Relaxed structures: C14H12Br4

Hydrostatic pressure was applied to C14H12Br4. The atoms and the lattice relaxed at each pressure.

C14H12Br4 (P-1), relaxed in HSE06+D3 (VASP):
{"group": "P-1", "cell": {"a": 6.702, "b": 7.245, "c": 8.782, "alpha": 84.35, "beta": 78.58, "gamma": 65.39}, "sites": [["Br", "2i", 0.2334, 0.7214, 0.4372], ["Br", "2i", 0.3579, 0.9973, 0.7554], ["C", "2i", 0.0158, 0.5901, 0.9759], ["C", "2i", 0.0941, 0.2878, 0.1426], ["C", "2i", 0.1541, 0.6414, 0.0495], ["C", "2i", 0.2301, 0.3388, 0.212], ["C", "2i", 0.2597, 0.521, 0.1649], ["C", "2i", 0.3441, 0.2022, 0.3343], ["C", "2i", 0.4004, 0.5853, 0.2394], ["H", "2i", 0.0708, 0.1495, 0.1788], ["H", "2i", 0.1785, 0.779, 0.0125], ["H", "2i", 0.2583, 0.1087, 0.3903], ["H", "2i", 0.374, 0.2788, 0.422], ["H", "2i", 0.4488, 0.6972, 0.1697], ["H", "2i", 0.4528, 0.5389, 0.7284]]}

C14H12Br4 (P-1), relaxed in rVV10 (our DFT code):
{"group": "P-1", "cell": {"a": 6.575, "b": 7.128, "c": 8.727, "alpha": 84.37, "beta": 77.77, "gamma": 65.14}, "sites": [["Br", "2i", 0.2287, 0.7272, 0.4486], ["Br", "2i", 0.3405, 0.0128, 0.7546], ["C", "2i", 0.0168, 0.5922, 0.9751], ["C", "2i", 0.0932, 0.2842, 0.1454], ["C", "2i", 0.1574, 0.6453, 0.0493], ["C", "2i", 0.232, 0.337, 0.2157], ["C", "2i", 0.2643, 0.5225, 0.1667], ["C", "2i", 0.3448, 0.2003, 0.3403], ["C", "2i", 0.4082, 0.587, 0.2408], ["H", "2i", 0.0678, 0.1436, 0.183], ["H", "2i", 0.1839, 0.7852, 0.0108], ["H", "2i", 0.2581, 0.1038, 0.3977], ["H", "2i", 0.3795, 0.2774, 0.4273], ["H", "2i", 0.4419, 0.5393, 0.7254], ["H", "2i", 0.4558, 0.7047, 0.1733]]}

C14H12Br4 (P-1), relaxed in r2SCAN+D3(BJ) (our DFT code):
{"group": "P-1", "cell": {"a": 6.605, "b": 7.158, "c": 8.715, "alpha": 84.53, "beta": 78.05, "gamma": 64.89}, "sites": [["Br", "2i", 0.233, 0.7251, 0.4426], ["Br", "2i", 0.3487, 0.0071, 0.7526], ["C", "2i", 0.0169, 0.5909, 0.9751], ["C", "2i", 0.0923, 0.2865, 0.1451], ["C", "2i", 0.1572, 0.6426, 0.0487], ["C", "2i", 0.2304, 0.3382, 0.2147], ["C", "2i", 0.2633, 0.5208, 0.1655], ["C", "2i", 0.3428, 0.2025, 0.3393], ["C", "2i", 0.4074, 0.5835, 0.2394], ["H", "2i", 0.0669, 0.1477, 0.1828], ["H", "2i", 0.1831, 0.781, 0.0106], ["H", "2i", 0.2558, 0.1087, 0.3963], ["H", "2i", 0.3752, 0.2803, 0.426], ["H", "2i", 0.4447, 0.5434, 0.7272], ["H", "2i", 0.4566, 0.6972, 0.1707]]}

C14H12Br4 (P-1), relaxed in r2SCAN+D3(BJ)-ATM (our DFT code):
{"group": "P-1", "cell": {"a": 6.642, "b": 7.186, "c": 8.722, "alpha": 84.66, "beta": 78.24, "gamma": 64.82}, "sites": [["Br", "2i", 0.2336, 0.7257, 0.4415], ["Br", "2i", 0.3514, 0.0052, 0.7527], ["C", "2i", 0.017, 0.5904, 0.975], ["C", "2i", 0.0917, 0.2878, 0.1452], ["C", "2i", 0.157, 0.6417, 0.0485], ["C", "2i", 0.2296, 0.339, 0.2147], ["C", "2i", 0.2626, 0.5206, 0.1654], ["C", "2i", 0.3418, 0.2038, 0.3391], ["C", "2i", 0.4064, 0.5829, 0.2391], ["H", "2i", 0.0663, 0.1499, 0.183], ["H", "2i", 0.183, 0.7792, 0.0103], ["H", "2i", 0.2555, 0.1104, 0.3959], ["H", "2i", 0.3743, 0.2813, 0.4258], ["H", "2i", 0.4467, 0.5438, 0.7272], ["H", "2i", 0.4558, 0.6954, 0.1701]]}

C14H12Br4 (P-1), at 0.5 GPa, relaxed in HSE06+D3 (VASP):
{"group": "P-1", "cell": {"a": 6.588, "b": 7.118, "c": 8.722, "alpha": 84.2, "beta": 78.07, "gamma": 65.11}, "sites": [["Br", "2i", 0.2313, 0.7229, 0.4415], ["Br", "2i", 0.3481, 0.0054, 0.7537], ["C", "2i", 0.0159, 0.5917, 0.9753], ["C", "2i", 0.095, 0.2847, 0.1443], ["C", "2i", 0.1556, 0.6446, 0.0489], ["C", "2i", 0.2323, 0.3373, 0.2136], ["C", "2i", 0.2621, 0.5227, 0.1654], ["C", "2i", 0.3476, 0.1994, 0.3371], ["C", "2i", 0.4037, 0.5886, 0.2403], ["H", "2i", 0.0713, 0.144, 0.1815], ["H", "2i", 0.1805, 0.7845, 0.0109], ["H", "2i", 0.2599, 0.1051, 0.3947], ["H", "2i", 0.3775, 0.2784, 0.4246], ["H", "2i", 0.4452, 0.5377, 0.7287], ["H", "2i", 0.4509, 0.7044, 0.1711]]}

C14H12Br4 (P-1), at 0.5 GPa, relaxed in r2SCAN+D3(BJ) (our DFT code):
{"group": "P-1", "cell": {"a": 6.508, "b": 7.059, "c": 8.674, "alpha": 84.4, "beta": 77.6, "gamma": 64.67}, "sites": [["Br", "2i", 0.2316, 0.7262, 0.4452], ["Br", "2i", 0.3411, 0.0128, 0.7509], ["C", "2i", 0.0174, 0.592, 0.9745], ["C", "2i", 0.0924, 0.2843, 0.1466], ["C", "2i", 0.159, 0.6448, 0.048], ["C", "2i", 0.2317, 0.3372, 0.2161], ["C", "2i", 0.2654, 0.5219, 0.1658], ["C", "2i", 0.3448, 0.2008, 0.3416], ["C", "2i", 0.4108, 0.5854, 0.2399], ["H", "2i", 0.0662, 0.1439, 0.1851], ["H", "2i", 0.1859, 0.7846, 0.009], ["H", "2i", 0.2562, 0.1062, 0.3998], ["H", "2i", 0.3767, 0.2807, 0.4283], ["H", "2i", 0.4381, 0.5434, 0.7275], ["H", "2i", 0.4599, 0.7018, 0.1713]]}

C14H12Br4 (P-1), at 0.5 GPa, relaxed in r2SCAN+D3(BJ)-ATM (our DFT code):
{"group": "P-1", "cell": {"a": 6.55, "b": 7.076, "c": 8.653, "alpha": 84.08, "beta": 77.45, "gamma": 64.85}, "sites": [["Br", "2i", 0.2311, 0.7238, 0.4457], ["Br", "2i", 0.3439, 0.0125, 0.7527], ["C", "2i", 0.0166, 0.5924, 0.9746], ["C", "2i", 0.0936, 0.2834, 0.1462], ["C", "2i", 0.1571, 0.6453, 0.0481], ["C", "2i", 0.2319, 0.3364, 0.2157], ["C", "2i", 0.2641, 0.5217, 0.1655], ["C", "2i", 0.3452, 0.1994, 0.3411], ["C", "2i", 0.4084, 0.5857, 0.2394], ["H", "2i", 0.0687, 0.1424, 0.1846], ["H", "2i", 0.1827, 0.7857, 0.0093], ["H", "2i", 0.2572, 0.1045, 0.4], ["H", "2i", 0.378, 0.2783, 0.4276], ["H", "2i", 0.4412, 0.5423, 0.7283], ["H", "2i", 0.4562, 0.7027, 0.1704]]}

C14H12Br4 (P-1), at 1 GPa, relaxed in HSE06+D3 (VASP):
{"group": "P-1", "cell": {"a": 6.521, "b": 7.017, "c": 8.651, "alpha": 83.7, "beta": 77.45, "gamma": 65.12}, "sites": [["Br", "2i", 0.2291, 0.7207, 0.4459], ["Br", "2i", 0.342, 0.0119, 0.7535], ["C", "2i", 0.0154, 0.5935, 0.9749], ["C", "2i", 0.0968, 0.2808, 0.1454], ["C", "2i", 0.1555, 0.6481, 0.0483], ["C", "2i", 0.2345, 0.3351, 0.2146], ["C", "2i", 0.2632, 0.524, 0.1655], ["C", "2i", 0.351, 0.1957, 0.3392], ["C", "2i", 0.4046, 0.5918, 0.2408], ["H", "2i", 0.0738, 0.1373, 0.1834], ["H", "2i", 0.1799, 0.7906, 0.0096], ["H", "2i", 0.2621, 0.1001, 0.399], ["H", "2i", 0.3815, 0.2761, 0.4262], ["H", "2i", 0.441, 0.5354, 0.7299], ["H", "2i", 0.4492, 0.7124, 0.1717]]}

C14H12Br4 (P-1), at 1 GPa, relaxed in r2SCAN+D3(BJ) (our DFT code):
{"group": "P-1", "cell": {"a": 6.449, "b": 6.969, "c": 8.619, "alpha": 83.89, "beta": 77.06, "gamma": 64.71}, "sites": [["Br", "2i", 0.2294, 0.7235, 0.4488], ["Br", "2i", 0.3351, 0.0185, 0.7507], ["C", "2i", 0.0168, 0.5938, 0.9742], ["C", "2i", 0.0945, 0.2803, 0.1472], ["C", "2i", 0.1589, 0.6479, 0.0475], ["C", "2i", 0.234, 0.3347, 0.2166], ["C", "2i", 0.2666, 0.5228, 0.1657], ["C", "2i", 0.3482, 0.1967, 0.3431], ["C", "2i", 0.4116, 0.588, 0.2401], ["H", "2i", 0.0691, 0.1372, 0.1863], ["H", "2i", 0.1851, 0.7903, 0.008], ["H", "2i", 0.2587, 0.1007, 0.4029], ["H", "2i", 0.38, 0.278, 0.4295], ["H", "2i", 0.4343, 0.5417, 0.7286], ["H", "2i", 0.4584, 0.7087, 0.1718]]}

C14H12Br4 (P-1), at 1 GPa, relaxed in r2SCAN+D3(BJ)-ATM (our DFT code):
{"group": "P-1", "cell": {"a": 6.477, "b": 6.991, "c": 8.614, "alpha": 83.62, "beta": 76.94, "gamma": 64.81}, "sites": [["Br", "2i", 0.2289, 0.7215, 0.4486], ["Br", "2i", 0.3373, 0.0185, 0.7521], ["C", "2i", 0.0164, 0.5939, 0.9743], ["C", "2i", 0.0949, 0.2798, 0.147], ["C", "2i", 0.1578, 0.6476, 0.0477], ["C", "2i", 0.2339, 0.3338, 0.2163], ["C", "2i", 0.2658, 0.5221, 0.1656], ["C", "2i", 0.3481, 0.1953, 0.3425], ["C", "2i", 0.4102, 0.5872, 0.2398], ["H", "2i", 0.0701, 0.1366, 0.1859], ["H", "2i", 0.1833, 0.7902, 0.0083], ["H", "2i", 0.259, 0.0992, 0.4027], ["H", "2i", 0.3807, 0.2755, 0.4289], ["H", "2i", 0.4365, 0.5419, 0.7288], ["H", "2i", 0.4568, 0.7078, 0.1711]]}

C14H12Br4 (P-1), at 1.5 GPa, relaxed in HSE06+D3 (VASP):
{"group": "P-1", "cell": {"a": 6.456, "b": 6.925, "c": 8.619, "alpha": 83.09, "beta": 76.87, "gamma": 65.14}, "sites": [["Br", "2i", 0.2262, 0.7139, 0.4499], ["Br", "2i", 0.3365, 0.0204, 0.7536], ["C", "2i", 0.0157, 0.595, 0.9749], ["C", "2i", 0.0973, 0.2757, 0.1455], ["C", "2i", 0.1566, 0.6493, 0.0487], ["C", "2i", 0.2358, 0.33, 0.215], ["C", "2i", 0.2647, 0.5221, 0.1661], ["C", "2i", 0.3529, 0.1877, 0.34], ["C", "2i", 0.4058, 0.5901, 0.2425], ["H", "2i", 0.0738, 0.1299, 0.1835], ["H", "2i", 0.1816, 0.7941, 0.0099], ["H", "2i", 0.2631, 0.0897, 0.4002], ["H", "2i", 0.3822, 0.2686, 0.4277], ["H", "2i", 0.4377, 0.5385, 0.7289], ["H", "2i", 0.4499, 0.7145, 0.1742]]}

C14H12Br4 (P-1), at 1.5 GPa, relaxed in rVV10 (our DFT code):
{"group": "P-1", "cell": {"a": 6.391, "b": 6.876, "c": 8.616, "alpha": 82.4, "beta": 76.17, "gamma": 65.38}, "sites": [["Br", "2i", 0.2203, 0.7113, 0.4582], ["Br", "2i", 0.3227, 0.0315, 0.7533], ["C", "2i", 0.0159, 0.5972, 0.9744], ["C", "2i", 0.0984, 0.2708, 0.1467], ["C", "2i", 0.1586, 0.6521, 0.0483], ["C", "2i", 0.2386, 0.3261, 0.2167], ["C", "2i", 0.2685, 0.5217, 0.1667], ["C", "2i", 0.354, 0.1833, 0.3436], ["C", "2i", 0.4107, 0.5901, 0.2427], ["H", "2i", 0.0739, 0.1225, 0.1853], ["H", "2i", 0.1843, 0.7994, 0.0089], ["H", "2i", 0.2649, 0.0809, 0.4043], ["H", "2i", 0.3869, 0.2633, 0.4306], ["H", "2i", 0.4314, 0.5382, 0.7264], ["H", "2i", 0.4525, 0.7207, 0.1767]]}

C14H12Br4 (P-1), at 1.5 GPa, relaxed in r2SCAN+D3(BJ) (our DFT code):
{"group": "P-1", "cell": {"a": 6.396, "b": 6.882, "c": 8.593, "alpha": 82.83, "beta": 76.42, "gamma": 64.88}, "sites": [["Br", "2i", 0.2247, 0.7144, 0.4524], ["Br", "2i", 0.329, 0.0269, 0.7512], ["C", "2i", 0.0164, 0.5959, 0.9741], ["C", "2i", 0.0967, 0.2739, 0.1472], ["C", "2i", 0.1589, 0.65, 0.0475], ["C", "2i", 0.2366, 0.3285, 0.2166], ["C", "2i", 0.2677, 0.5211, 0.1658], ["C", "2i", 0.352, 0.1871, 0.3435], ["C", "2i", 0.4112, 0.5876, 0.2414], ["H", "2i", 0.0719, 0.1276, 0.1864], ["H", "2i", 0.1843, 0.7957, 0.0081], ["H", "2i", 0.2623, 0.0879, 0.4041], ["H", "2i", 0.3831, 0.2685, 0.4301], ["H", "2i", 0.4322, 0.5426, 0.7281], ["H", "2i", 0.4556, 0.7137, 0.1738]]}

C14H12Br4 (P-1), at 1.5 GPa, relaxed in r2SCAN+D3(BJ)-ATM (our DFT code):
{"group": "P-1", "cell": {"a": 6.412, "b": 6.906, "c": 8.592, "alpha": 82.97, "beta": 76.5, "gamma": 64.94}, "sites": [["Br", "2i", 0.2257, 0.7157, 0.4519], ["Br", "2i", 0.331, 0.0248, 0.7517], ["C", "2i", 0.0163, 0.5955, 0.9742], ["C", "2i", 0.0964, 0.2751, 0.1471], ["C", "2i", 0.1585, 0.6497, 0.0476], ["C", "2i", 0.2361, 0.3297, 0.2165], ["C", "2i", 0.2673, 0.5214, 0.1658], ["C", "2i", 0.3512, 0.1889, 0.3432], ["C", "2i", 0.4109, 0.5878, 0.2411], ["H", "2i", 0.0717, 0.1294, 0.1861], ["H", "2i", 0.1839, 0.7948, 0.0083], ["H", "2i", 0.2615, 0.0903, 0.4039], ["H", "2i", 0.3828, 0.2699, 0.4298], ["H", "2i", 0.4332, 0.5419, 0.7283], ["H", "2i", 0.4557, 0.7128, 0.1732]]}
